Crystal record: TiCo4Ni (F-43m)

This crystal was derived from TiCo4Pt (F-43m) by replacing Pt by Ni.

How was it computed?
The geometry is from r2SCAN (our DFT code, 500 eV cutoff) under symmetry constraints. Values from PBEsol (our DFT code), the machine-learned potential MACE-MPA-0 and rev-vdW-DF2 (VASP) follow a separate relaxation.

Computing times, on virtual CPUs of a shared AMD EPYC server
Method | k-points | One run
r2SCAN (our DFT code) | 10×10×10 | 84 s on 1 CPU
PBEsol (our DFT code) | 10×10×10 | 53 s on 1 CPU
rev-vdW-DF2 (VASP) | 10×10×10 | not given
revTPSS (VASP) | 10×10×10 | not given
mBEEF (VASP) | 10×10×10 | not given
MACE-MPA-0 | n/a | under 1 s on 1 CPU
PBEsol+DMFT (w2dynamics) | 16×16×16 | not given
One run is the wall time to compute the 6-atom cell from scratch, at fixed geometry with those k-points, plus any analysis of its bands, orbitals and charges, which differs between methods. DMFT's k-points and times are for primitive cells, which can have fewer atoms, and one run covers its bands and all the iterations of its loop.

r2SCAN tends to overstate a metal's moments. The density of states is a broadened average over interpolated bands, and can be 20% or more from the value at the Fermi level itself. The spins were started parallel, and another order may lie lower.

Where are the atoms?
data_TiCo4Ni
_symmetry_space_group_name_H-M 'F-43m'
_symmetry_Int_Tables_number 216
_cell_length_a 6.567
_cell_length_b 6.567
_cell_length_c 6.567
_cell_angle_alpha 90
_cell_angle_beta 90
_cell_angle_gamma 90
loop_
_atom_site_label
_atom_site_fract_x
_atom_site_fract_y
_atom_site_fract_z
Ti1 0 0 0
Co1 0.1248 0.1248 0.6248
Ni1 0.25 0.25 0.25

What does the calculation predict?
Property | Method and value
Formation energy (eV/atom) | PBEsol gives −0.120, MACE-MPA-0 gives −0.110, rev-vdW-DF2 gives −0.124
Spin moment per atom (μB) | PBEsol gives 0.88, rev-vdW-DF2 gives 0.86
Volume per atom (Å³) | PBEsol gives 11.39, MACE-MPA-0 gives 11.99, rev-vdW-DF2 gives 11.58
Bulk modulus (GPa) | PBEsol gives 200, MACE-MPA-0 gives 209
Density of states at E_F (states/eV per atom) | PBEsol gives 1.56, rev-vdW-DF2 gives 1.61
Shear modulus (GPa) | PBEsol gives 86, MACE-MPA-0 gives 82

The hybrid HSEsol in our DFT code has no result, as its electronic state failed the program's own checks. Dynamical mean-field theory (PBEsol+DMFT in w2dynamics; U = 7.3 eV and J = 0.88 eV on Co d; U = 8.5 eV and J = 0.93 eV on Ni d; U = 3.7 eV and J = 0.57 eV on Ti d) describes the paramagnet at 600 K. Such results depend on U and J. The paramagnet is a Fermi liquid. It has a mass enhancement of 2.0 and no large unscreened d moment.

What is known of its stability?
At 0 K, PBEsol finds no imaginary vibration at the zone centre.